Crystal record: PdCo3Ni4Ge4 (P3m1)

The starting structure is that of Ni2Ge (P6_3/mmc), with 3/8 of the Ni replaced by Co and 1/8 of the Ni replaced by Pd in one ordered arrangement.

Method
We optimised the atoms and lattice with plane-wave r2SCAN in VASP, keeping the symmetry. For comparison we relaxed it with PBEsol (VASP) and the machine-learned potential MACE-MPA-0.

Computing times, on virtual CPUs of a shared Intel Xeon server
Method | k-points | One run
r2SCAN (VASP) | 10×10×3 | not given
r2SCAN (GPAW) | 10×10×3 | 28 min on 8 CPUs
PBEsol (VASP) | 10×10×3 | not given
rMS-RPBEl (VASP) | 10×10×3 | not given
MACE-MPA-0 | n/a | under 1 s on 1 CPU
PBEsol+DMFT (w2dynamics) | 10×10×4 | not given
One run is the wall time to compute the 12-atom cell from scratch, at fixed geometry with those k-points, plus any analysis of its bands, orbitals and charges, which differs between methods. DMFT's k-points and times are for primitive cells, which can have fewer atoms, and one run covers its bands and all the iterations of its loop.

A machine-learned potential finds that this structure, once disturbed, distorts and gains at least 46 meV per atom. The properties listed below are for a state with no moment on Co or Ni. The density of states is a broadened average over interpolated bands, and can be 20% or more from the value at the Fermi level itself.

Structure
The crystal is trigonal (P3m1). Its primitive cell in extended XYZ format, in Å:
12
Lattice="3.9708 0 0 -1.9854 3.4388 0 0 0 10.6395" pbc="T T T"
Co 1.985 1.146 1.037
Co 1.985 1.146 6.846
Co 0 0 5.423
Ni 0 0 10.525
Ni 0 0 2.351
Ni 0 2.293 9.307
Ni 0 0 8.043
Ge 1.985 1.146 4.516
Ge 0 2.293 1.262
Ge 1.985 1.146 9.306
Ge 0 2.293 6.777
Pd 0 2.293 3.763

Stability
At 0 K, MACE-MPA-0 finds it unstable, with imaginary vibration in a supercell of 48 atoms (down to 64i cm⁻¹).

Properties
Formation energy (eV/atom): r2SCAN gives −0.091, PBEsol gives −0.242, MACE-MPA-0 gives −0.184
Volume per atom (Å³): r2SCAN gives 12.11, PBEsol gives 11.85, MACE-MPA-0 gives 12.50
Bulk modulus (GPa): MACE-MPA-0 gives 115
Density of states within 0.4 eV of E_F (states/eV per atom): r2SCAN gives 0.73, PBEsol gives 0.76

It has no band gap in r2SCAN, and the states at the Fermi level are mainly Co d and Ni d. Dynamical mean-field theory (PBEsol+DMFT in w2dynamics; U = 7.3 eV and J = 0.88 eV on Co d; U = 8.5 eV and J = 0.93 eV on Ni d; U = 5.1 eV and J = 0.7 eV on Pd d) describes the paramagnet at 600 K. Such results depend on U and J. The paramagnet is a Fermi liquid. It has a mass enhancement of 1.5 and no large unscreened d moment.